Relaxed structures: RhPd4

Films of RhPd4 with (10-11) faces were cut to different thicknesses. Each has the bulk's composition, and bare surfaces. Indices refer to the conventional cell of the ordered crystal (R-3m). On the cubic axes of the simpler crystal in which Rh and Pd aren't told apart, (10-11) is of the type {733}. The in-plane lattice was held at the bulk's, and all atoms relaxed.

RhPd4 (R-3m), relaxed in r2SCAN+rVV10:
{"group": "R-3m", "cell": {"a": 2.741, "c": 33.369}, "sites": [["Pd", "6c", 0, 0, 0.2006], ["Pd", "6c", 0, 0, 0.3986], ["Rh", "3a", 0, 0, 0]]}

The (10-11) surface of RhPd4 (R-3m), 4.7 Å film, relaxed in r2SCAN:
10
Lattice="2.7535 0 0 -1.3768 11.1931 0 0 0 17.241" pbc="T T F"
Pd 0 2.245 6.738
Pd 1.377 6.755 7.004
Rh 1.377 0.174 7.551
Pd 0 4.598 7.876
Pd 1.377 9.173 8.081
Pd 1.377 2.527 9.16
Pd 0 7.102 9.365
Rh 0 0.332 9.69
Pd 1.377 4.945 10.237
Pd 0 9.455 10.503

The (10-11) surface of RhPd4 (R-3m), 4.7 Å film, relaxed in PBEsol:
10
Lattice="2.7315 0 0 -1.3657 11.1173 0 0 0 17.241" pbc="T T F"
Pd 0 2.227 6.74
Pd 1.366 6.71 7.051
Rh 1.366 0.174 7.549
Pd 0 4.563 7.858
Pd 1.366 9.112 8.105
Pd 1.366 2.508 9.136
Pd 0 7.058 9.383
Rh 0 0.329 9.692
Pd 1.366 4.911 10.19
Pd 0 9.394 10.501

The (10-11) surface of RhPd4 (R-3m), 7.1 Å film, relaxed in r2SCAN:
15
Lattice="2.7535 0 0 -1.3768 11.1931 0 0 0 19.6005" pbc="T T F"
Pd 0 2.184 6.634
Pd 1.377 6.798 6.963
Rh 1.377 0.134 7.611
Pd 0 4.614 7.827
Pd 1.377 9.162 8.188
Pd 1.377 2.532 8.973
Pd 0 7.008 9.304
Rh 0 0.338 9.8
Pd 1.377 4.861 10.297
Pd 0 9.337 10.627
Pd 0 2.707 11.413
Pd 1.377 7.255 11.774
Rh 1.377 0.542 11.989
Pd 0 5.071 12.637
Pd 1.377 9.684 12.967

The (10-11) surface of RhPd4 (R-3m), 7.1 Å film, relaxed in PBEsol:
15
Lattice="2.7315 0 0 -1.3657 11.1173 0 0 0 19.6005" pbc="T T F"
Pd 0 2.187 6.649
Pd 1.366 6.757 7.005
Rh 1.366 0.148 7.611
Pd 0 4.59 7.848
Pd 1.366 9.111 8.213
Pd 1.366 2.509 8.971
Pd 0 6.967 9.318
Rh 0 0.336 9.8
Pd 1.366 4.821 10.283
Pd 0 9.279 10.63
Pd 0 2.678 11.387
Pd 1.366 7.198 11.753
Rh 1.366 0.524 11.989
Pd 0 5.031 12.595
Pd 1.366 9.602 12.951

The (10-11) surface of RhPd4 (R-3m), 9.4 Å film, relaxed in r2SCAN:
20
Lattice="2.7535 0 0 -1.3768 11.1931 0 0 0 21.9601" pbc="T T F"
Pd 0 2.179 6.594
Pd 1.377 6.811 6.961
Rh 1.377 0.152 7.611
Pd 0 4.623 7.808
Pd 1.377 9.192 8.183
Pd 1.377 2.527 8.927
Pd 0 7.025 9.287
Rh 0 0.369 9.845
Pd 1.377 4.843 10.284
Pd 0 9.376 10.641
Pd 0 2.661 11.319
Pd 1.377 7.195 11.676
Rh 1.377 0.476 12.115
Pd 0 5.012 12.673
Pd 1.377 9.511 13.033
Pd 1.377 2.846 13.777
Pd 0 7.415 14.152
Rh 0 0.693 14.349
Pd 1.377 5.226 15
Pd 0 9.859 15.366

The (10-11) surface of RhPd4 (R-3m), 9.4 Å film, relaxed in PBEsol:
20
Lattice="2.7315 0 0 -1.3657 11.1173 0 0 0 21.9601" pbc="T T F"
Pd 0 2.184 6.624
Pd 1.366 6.771 7.014
Rh 1.366 0.161 7.617
Pd 0 4.599 7.84
Pd 1.366 9.138 8.223
Pd 1.366 2.505 8.936
Pd 0 6.982 9.313
Rh 0 0.357 9.849
Pd 1.366 4.81 10.283
Pd 0 9.314 10.657
Pd 0 2.642 11.303
Pd 1.366 7.146 11.678
Rh 1.366 0.482 12.111
Pd 0 4.974 12.647
Pd 1.366 9.451 13.024
Pd 1.366 2.819 13.737
Pd 0 7.357 14.12
Rh 0 0.678 14.343
Pd 1.366 5.185 14.946
Pd 0 9.772 15.336

The (10-11) surface of RhPd4 (R-3m), 9.4 Å film, relaxed in r2SCAN+rVV10:
20
Lattice="2.7409 0 0 -1.3704 11.151 0 0 0 21.9601" pbc="T T F"
Pd 0 2.188 6.606
Pd 1.37 6.794 6.972
Rh 1.37 0.157 7.612
Pd 0 4.613 7.823
Pd 1.37 9.161 8.197
Pd 1.37 2.518 8.936
Pd 0 6.999 9.294
Rh 0 0.364 9.848
Pd 1.37 4.826 10.287
Pd 0 9.339 10.644
Pd 0 2.653 11.316
Pd 1.37 7.167 11.674
Rh 1.37 0.478 12.112
Pd 0 4.993 12.666
Pd 1.37 9.475 13.024
Pd 1.37 2.832 13.763
Pd 0 7.38 14.137
Rh 0 0.684 14.348
Pd 1.37 5.198 14.989
Pd 0 9.804 15.354
